Relaxed structures: Mo2S2SeTe

In Mo2S2SeTe, one Te atom in 4 was replaced by P or Cl. All runs used one cell of 24 atoms, in which the atoms and the lattice relaxed.

P substituting for Te in Mo2S2SeTe (P3m1), 1 in 4, relaxed in rev-vdW-DF2 (VASP):
{"group": "P3m1", "cell": {"a": 6.552, "c": 12.787}, "sites": [["Mo", "1a", 0, 0, 0.7335], ["Mo", "1c", "2/3", "1/3", 0.2713], ["Mo", "3d", 0.0004, 0.5002, 0.7339], ["Mo", "3d", 0.1622, 0.3245, 0.2716], ["P", "1a", 0, 0, 0.1446], ["S", "1a", 0, 0, 0.3914], ["S", "1c", "2/3", "1/3", 0.6155], ["S", "3d", 0.1669, 0.3338, 0.6154], ["S", "3d", 0.5006, 0.0012, 0.385], ["Se", "1c", "2/3", "1/3", 0.8665], ["Se", "3d", 0.166, 0.3321, 0.8671], ["Te", "3d", 0.0008, 0.5004, 0.1193]]}

Cl substituting for Te in Mo2S2SeTe (P3m1), 1 in 4, relaxed in rev-vdW-DF2 (VASP):
{"group": "P3m1", "cell": {"a": 6.519, "c": 12.981}, "sites": [["Cl", "1a", 0, 0, 0.1359], ["Mo", "1a", 0, 0, 0.7353], ["Mo", "1c", "2/3", "1/3", 0.2707], ["Mo", "3d", 0.1574, 0.3149, 0.2701], ["Mo", "3d", 0.5, 0.0001, 0.7354], ["S", "1a", 0, 0, 0.3949], ["S", "1c", "2/3", "1/3", 0.6173], ["S", "3d", 0.0069, 0.5035, 0.3838], ["S", "3d", 0.1668, 0.3337, 0.6178], ["Se", "1c", "2/3", "1/3", 0.8666], ["Se", "3d", 0.1664, 0.3328, 0.8668], ["Te", "3d", 0.5001, 0.0003, 0.1193]]}
